Relaxed structures: Mn3Fe2Co3

In Mn3Fe2Co3, every Mn atom was replaced by V, Ni or Re. Each began in the structure of Mn3Fe2Co3, and the atoms and the lattice relaxed within its symmetry.

Mn3Fe2Co3 (Pmm2), spin-polarized, relaxed in PBEsol (doubtful):
{"group": "Pmm2", "cell": {"a": 2.445, "b": 3.903, "c": 8.503}, "sites": [["Co", "1c", 0.5, 0, 0.7483], ["Co", "1d", 0.5, 0.5, 0.4172], ["Co", "1d", 0.5, 0.5, 0.9148], ["Fe", "1a", 0, 0, 0.4964], ["Fe", "1b", 0, 0.5, 0.6669], ["Mn", "1a", 0, 0, 0.9979], ["Mn", "1b", 0, 0.5, 0.1643], ["Mn", "1c", 0.5, 0, 0.2544]]}

V3Fe2Co3 (Pm), held on the lattice of Mn3Fe2Co3, spin-polarized, relaxed in PBEsol:
{"group": "Pm", "cell": {"a": 2.445, "b": 3.902, "c": 8.503, "beta": 90.0}, "sites": [["Co", "1a", 0.5161, 0, 0.7412], ["Co", "1b", 0.4838, 0.5, 0.427], ["Co", "1b", 0.5299, 0.5, 0.8979], ["Fe", "1a", 0.9863, 0, 0.5091], ["Fe", "1b", 0.0081, 0.5, 0.6672], ["V", "1a", 0.0986, 0, 0.9941], ["V", "1a", 0.5044, 0, 0.2688], ["V", "1b", 0.8728, 0.5, 0.1548]]}
